Computed properties of Ag6Si (P4/mmm)

Ag6Si was built from Au6Si (P4/mmm) by replacing Au by Ag.

Method
The DFT code relaxed the cell in PBEsol, with the DFT code's soft PAW datasets, plane waves to 420 eV, Gaussian smearing of 0.1 eV. A copy was also relaxed with the hybrid HSE06, the machine-learned potential PET-OMat-S and r2SCAN.

Computing times, on virtual CPUs of a shared AMD EPYC server
Method | k-points | One run
PBEsol | 10×10×6 | 52 s on 1 CPU
r2SCAN | 10×10×6 | 54 s on 1 CPU
HSE06 | 8×8×5 | 2.7 min on 6 CPUs
PET-OMat-S | n/a | under 1 s on 1 CPU
One run is the wall time to compute the 7-atom cell from scratch, at fixed geometry with those k-points, plus any analysis of its bands, orbitals and charges, which differs between methods.

PBEsol: This metal's shear constants change too much with the k-mesh or smearing to give. HSE06 tends to make a metal's bands too wide and its moments too large, so a GGA is often nearer to measurement. The density of states is a broadened average over interpolated bands, and can be 20% or more from the value at the Fermi level itself.

Structure
data_Ag6Si
_symmetry_space_group_name_H-M 'P4/mmm'
_symmetry_Int_Tables_number 123
_cell_length_a 4.199
_cell_length_b 4.199
_cell_length_c 6.791
_cell_angle_alpha 90
_cell_angle_beta 90
_cell_angle_gamma 90
loop_
_atom_site_label
_atom_site_fract_x
_atom_site_fract_y
_atom_site_fract_z
Si1 0 0 0.5
Ag1 0 0 0
Ag2 0.5 0.5 0
Ag3 0 0.5 0.2868

Properties
Property | PBEsol | HSE06 | PET-OMat-S | r2SCAN
Formation energy (eV/atom) | 0.079 | 0.123 | 0.088 | 0.121
Volume per atom (Å³) | 17.10 | 18.09 | 18.20 | 17.71
Bulk modulus (GPa) | 111 | 86 | 80 | 98
Density of states at E_F (states/eV per atom) | 0.32 | 0.27 | n/a | 0.30
Highest phonon at Γ (cm⁻¹) | 284 | 267 | 256 | 271

It has no band gap in PBEsol. It has none in HSE06 either.

Stability
At 0 K, PBEsol finds no imaginary vibration at the zone centre. In PBEsol it is unstable against its elements.